Relaxed structures: AgFe2GaTe4

In AgFe2GaTe4, one Fe atom in 8 was replaced by Li, Cu or Rh. All runs used one cell of 32 atoms, in which the atoms and the lattice relaxed.

AgFe2GaTe4 (I-42m), spin-polarized, relaxed in r2SCAN:
{"group": "I-42m", "cell": {"a": 6.173, "c": 12.29}, "sites": [["Ag", "2a", 0, 0, 0], ["Fe", "4d", 0, 0.5, 0.25], ["Ga", "2b", 0, 0, 0.5], ["Te", "8i", 0.2407, 0.2407, 0.6301]]}

AgFe2GaTe4 (I-42m), spin-polarized, relaxed in PBEsol:
{"group": "I-42m", "cell": {"a": 6.067, "c": 11.88}, "sites": [["Ag", "2a", 0, 0, 0], ["Fe", "4d", 0, 0.5, 0.25], ["Ga", "2b", 0, 0, 0.5], ["Te", "8i", 0.2448, 0.2448, 0.6366]]}

AgFe2GaTe4 (started in I-42m), spin-polarized, relaxed in r2SCANh:
{"group": "I-4", "cell": {"a": 6.211, "c": 12.309}, "sites": [["Ag", "2a", 0, 0, 0], ["Fe", "2c", 0, 0.5, 0.25], ["Fe", "2d", 0, 0.5, 0.75], ["Ga", "2b", 0, 0, 0.5], ["Te", "8g", 0.2394, 0.2395, 0.6279]]}

AgFe2GaTe4 (started in I-42m), spin-polarized, relaxed in HSE06:
{"group": "I-4", "cell": {"a": 6.26, "c": 12.349}, "sites": [["Ag", "2a", 0, 0, 0], ["Fe", "2c", 0, 0.5, 0.25], ["Fe", "2d", 0, 0.5, 0.75], ["Ga", "2b", 0, 0, 0.5], ["Te", "8g", 0.239, 0.2391, 0.6269]]}

Li substituting for Fe in AgFe2GaTe4 (I-42m), 1 in 8, spin-polarized, relaxed in r2SCAN:
{"group": "I-4", "cell": {"a": 8.749, "c": 24.551}, "sites": [["Ag", "8g", 0.2486, 0.2495, 0.1249], ["Fe", "2a", 0, 0, 0], ["Fe", "2b", 0, 0, 0.5], ["Fe", "2c", 0, 0.5, 0.25], ["Fe", "4e", 0, 0, 0.2488], ["Fe", "4f", 0, 0.5, 0.5021], ["Ga", "8g", 0.245, 0.7523, 0.1253], ["Li", "2d", 0, 0.5, 0.75], ["Te", "8g", 0.0082, 0.7477, 0.0582], ["Te", "8g", 0.0094, 0.25, 0.3098], ["Te", "8g", 0.0095, 0.2438, 0.8113], ["Te", "8g", 0.0111, 0.7518, 0.5606]]}

Li substituting for Fe in AgFe2GaTe4 (I-42m), 1 in 8, spin-polarized, relaxed in PBEsol:
{"group": "I-4", "cell": {"a": 8.622, "c": 23.761}, "sites": [["Ag", "8g", 0.248, 0.2519, 0.1246], ["Fe", "2a", 0, 0, 0], ["Fe", "2b", 0, 0, 0.5], ["Fe", "2c", 0, 0.5, 0.25], ["Fe", "4e", 0, 0, 0.25], ["Fe", "4f", 0, 0.5, 0.5028], ["Ga", "8g", 0.2441, 0.7521, 0.1245], ["Li", "2d", 0, 0.5, 0.75], ["Te", "8g", 0.0041, 0.7474, 0.0545], ["Te", "8g", 0.0056, 0.2413, 0.8102], ["Te", "8g", 0.0071, 0.2509, 0.3072], ["Te", "8g", 0.0071, 0.7527, 0.5578]]}

Cu substituting for Fe in AgFe2GaTe4 (I-42m), 1 in 8, spin-polarized, relaxed in r2SCAN:
{"group": "I-4", "cell": {"a": 8.702, "c": 24.546}, "sites": [["Ag", "8g", 0.2479, 0.7514, 0.8744], ["Cu", "2d", 0, 0.5, 0.75], ["Fe", "2a", 0, 0, 0], ["Fe", "2b", 0, 0, 0.5], ["Fe", "2c", 0, 0.5, 0.25], ["Fe", "4e", 0, 0, 0.2487], ["Fe", "4f", 0, 0.5, 0.5001], ["Ga", "8g", 0.245, 0.2496, 0.8737], ["Te", "8g", 0.0075, 0.2533, 0.8083], ["Te", "8g", 0.0092, 0.7503, 0.5602], ["Te", "8g", 0.0095, 0.2495, 0.3097], ["Te", "8g", 0.01, 0.75, 0.0597]]}

Cu substituting for Fe in AgFe2GaTe4 (I-42m), 1 in 8, spin-polarized, relaxed in PBEsol:
{"group": "I-4", "cell": {"a": 8.58, "c": 23.752}, "sites": [["Ag", "8g", 0.2482, 0.2505, 0.1251], ["Cu", "2d", 0, 0.5, 0.75], ["Fe", "2a", 0, 0, 0], ["Fe", "2b", 0, 0, 0.5], ["Fe", "2c", 0, 0.5, 0.25], ["Fe", "4e", 0, 0, 0.2495], ["Fe", "4f", 0, 0.5, 0.5009], ["Ga", "8g", 0.2453, 0.2486, 0.8744], ["Te", "8g", 0.0035, 0.2503, 0.8071], ["Te", "8g", 0.0058, 0.7511, 0.5573], ["Te", "8g", 0.0061, 0.7494, 0.0561], ["Te", "8g", 0.007, 0.2501, 0.307]]}

Rh substituting for Fe in AgFe2GaTe4 (I-42m), 1 in 8, spin-polarized, relaxed in r2SCAN:
{"group": "I-4", "cell": {"a": 8.72, "c": 24.532}, "sites": [["Ag", "8g", 0.2478, 0.7504, 0.3752], ["Fe", "2a", 0, 0, 0], ["Fe", "2b", 0, 0, 0.5], ["Fe", "2c", 0, 0.5, 0.25], ["Fe", "4e", 0, 0, 0.2492], ["Fe", "4f", 0, 0.5, 0.0004], ["Ga", "8g", 0.2477, 0.2506, 0.8742], ["Rh", "2d", 0, 0.5, 0.75], ["Te", "8g", 0.0054, 0.2497, 0.8092], ["Te", "8g", 0.0096, 0.7502, 0.0604], ["Te", "8g", 0.0098, 0.7493, 0.5599], ["Te", "8g", 0.0107, 0.2493, 0.3096]]}

Rh substituting for Fe in AgFe2GaTe4 (I-42m), 1 in 8, spin-polarized, relaxed in PBEsol:
{"group": "I-4", "cell": {"a": 8.581, "c": 23.701}, "sites": [["Ag", "8g", 0.2491, 0.7506, 0.3759], ["Fe", "2a", 0, 0, 0], ["Fe", "2b", 0, 0, 0.5], ["Fe", "2c", 0, 0.5, 0.25], ["Fe", "4e", 0, 0, 0.2506], ["Fe", "4f", 0, 0.5, 0.0001], ["Ga", "8g", 0.2467, 0.2488, 0.8737], ["Rh", "2d", 0, 0.5, 0.75], ["Te", "8g", 0.0006, 0.246, 0.8057], ["Te", "8g", 0.0053, 0.2503, 0.3069], ["Te", "8g", 0.006, 0.75, 0.0567], ["Te", "8g", 0.0078, 0.7497, 0.557]]}

Rh substituting for Fe in AgFe2GaTe4 (I-42m), 1 in 8, spin-polarized, relaxed in r2SCANh:
{"group": "I-4", "cell": {"a": 8.77, "c": 24.588}, "sites": [["Ag", "8g", 0.2484, 0.7503, 0.3751], ["Fe", "2a", 0, 0, 0], ["Fe", "2b", 0, 0, 0.5], ["Fe", "2c", 0, 0.5, 0.25], ["Fe", "4e", 0, 0, 0.2492], ["Fe", "4f", 0, 0.5, 0.0005], ["Ga", "8g", 0.2484, 0.2509, 0.8744], ["Rh", "2d", 0, 0.5, 0.75], ["Te", "8g", 0.0077, 0.2508, 0.8104], ["Te", "8g", 0.0106, 0.7493, 0.5609], ["Te", "8g", 0.0109, 0.7504, 0.0615], ["Te", "8g", 0.0116, 0.2493, 0.3107]]}

Rh substituting for Fe in AgFe2GaTe4 (I-42m), 1 in 8, spin-polarized, relaxed in HSE06:
{"group": "I-4", "cell": {"a": 8.834, "c": 24.678}, "sites": [["Ag", "8g", 0.249, 0.7504, 0.375], ["Fe", "2a", 0, 0, 0], ["Fe", "2b", 0, 0, 0.5], ["Fe", "2c", 0, 0.5, 0.25], ["Fe", "4e", 0, 0, 0.2493], ["Fe", "4f", 0, 0.5, 0.0007], ["Ga", "8g", 0.2483, 0.2512, 0.8744], ["Rh", "2d", 0, 0.5, 0.75], ["Te", "8g", 0.0084, 0.252, 0.8106], ["Te", "8g", 0.0109, 0.7492, 0.5614], ["Te", "8g", 0.0112, 0.7507, 0.0622], ["Te", "8g", 0.0117, 0.2493, 0.3113]]}
